Relaxed structures: HfMnPd6

One point defect at a time was put into HfMnPd6: Mn vacancy; Pd-on-Mn antisite. The perfect cell has 32 atoms. Its lattice was held, and the atoms relaxed.

HfMnPd6 (P4/mmm), spin-polarized, relaxed in r2SCAN:
{"group": "P4/mmm", "cell": {"a": 3.952, "c": 7.873}, "sites": [["Hf", "1a", 0, 0, 0], ["Mn", "1b", 0, 0, 0.5], ["Pd", "1c", 0.5, 0.5, 0], ["Pd", "1d", 0.5, 0.5, 0.5], ["Pd", "4i", 0, 0.5, 0.2511]]}

HfMnPd6 (P4/mmm), spin-polarized, relaxed in r2SCAN+rVV10:
{"group": "P4/mmm", "cell": {"a": 3.933, "c": 7.843}, "sites": [["Hf", "1a", 0, 0, 0], ["Mn", "1b", 0, 0, 0.5], ["Pd", "1c", 0.5, 0.5, 0], ["Pd", "1d", 0.5, 0.5, 0.5], ["Pd", "4i", 0, 0.5, 0.2516]]}

A neutral Mn vacancy in HfMnPd6 (P4/mmm), 32-atom cell, spin-polarized, relaxed in r2SCAN:
{"group": "I4/mmm", "cell": {"a": 7.904, "c": 15.746}, "sites": [["Hf", "4d", 0, 0.5, 0.25], ["Hf", "4e", 0, 0, 0.2497], ["Mn", "2b", 0, 0, 0.5], ["Mn", "4c", 0, 0.5, 0], ["Pd", "8f", 0.25, 0.25, 0.25], ["Pd", "8h", 0.2486, 0.2486, 0.5], ["Pd", "16n", 0, 0.2497, 0.124], ["Pd", "16n", 0, 0.2505, 0.3756]]}

A neutral Mn vacancy in HfMnPd6 (P4/mmm), 32-atom cell, spin-polarized, relaxed in PBEsol:
{"group": "I4/mmm", "cell": {"a": 7.828, "c": 15.585}, "sites": [["Hf", "4d", 0, 0.5, 0.25], ["Hf", "4e", 0, 0, 0.249], ["Mn", "2b", 0, 0, 0.5], ["Mn", "4c", 0, 0.5, 0], ["Pd", "8f", 0.25, 0.25, 0.25], ["Pd", "8h", 0.2484, 0.2484, 0.5], ["Pd", "16n", 0, 0.25, 0.1225], ["Pd", "16n", 0, 0.2504, 0.3768]]}

A neutral Mn vacancy in HfMnPd6 (P4/mmm), 32-atom cell, spin-polarized, relaxed in r2SCAN+rVV10:
{"group": "I4/mmm", "cell": {"a": 7.866, "c": 15.686}, "sites": [["Hf", "4d", 0, 0.5, 0.25], ["Hf", "4e", 0, 0, 0.2497], ["Mn", "2b", 0, 0, 0.5], ["Mn", "4c", 0, 0.5, 0], ["Pd", "8f", 0.25, 0.25, 0.25], ["Pd", "8h", 0.249, 0.249, 0.5], ["Pd", "16n", 0, 0.2492, 0.1236], ["Pd", "16n", 0, 0.2505, 0.3759]]}

A neutral Pd-on-Mn antisite in HfMnPd6 (P4/mmm), 32-atom cell, spin-polarized, relaxed in r2SCAN:
{"group": "I4/mmm", "cell": {"a": 7.904, "c": 15.746}, "sites": [["Hf", "4d", 0, 0.5, 0.25], ["Hf", "4e", 0, 0, 0.2499], ["Mn", "2b", 0, 0, 0.5], ["Mn", "4c", 0, 0.5, 0], ["Pd", "2a", 0, 0, 0], ["Pd", "8f", 0.25, 0.25, 0.25], ["Pd", "8h", 0.2496, 0.2496, 0.5], ["Pd", "16n", 0, 0.2495, 0.3755], ["Pd", "16n", 0, 0.2506, 0.1251]]}

A neutral Pd-on-Mn antisite in HfMnPd6 (P4/mmm), 32-atom cell, spin-polarized, relaxed in PBEsol:
{"group": "I4/mmm", "cell": {"a": 7.828, "c": 15.585}, "sites": [["Hf", "4d", 0, 0.5, 0.25], ["Hf", "4e", 0, 0, 0.2497], ["Mn", "2b", 0, 0, 0.5], ["Mn", "4c", 0, 0.5, 0], ["Pd", "2a", 0, 0, 0], ["Pd", "8f", 0.25, 0.25, 0.25], ["Pd", "8h", 0.2488, 0.2488, 0.5], ["Pd", "16n", 0, 0.2495, 0.3766], ["Pd", "16n", 0, 0.2514, 0.124]]}

A neutral Pd-on-Mn antisite in HfMnPd6 (P4/mmm), 32-atom cell, spin-polarized, relaxed in r2SCAN+rVV10:
{"group": "I4/mmm", "cell": {"a": 7.866, "c": 15.686}, "sites": [["Hf", "4d", 0, 0.5, 0.25], ["Hf", "4e", 0, 0, 0.2499], ["Mn", "2b", 0, 0, 0.5], ["Mn", "4c", 0, 0.5, 0], ["Pd", "2a", 0, 0, 0], ["Pd", "8f", 0.25, 0.25, 0.25], ["Pd", "8h", 0.2496, 0.2496, 0.5], ["Pd", "16n", 0, 0.2496, 0.3758], ["Pd", "16n", 0, 0.2507, 0.1248]]}
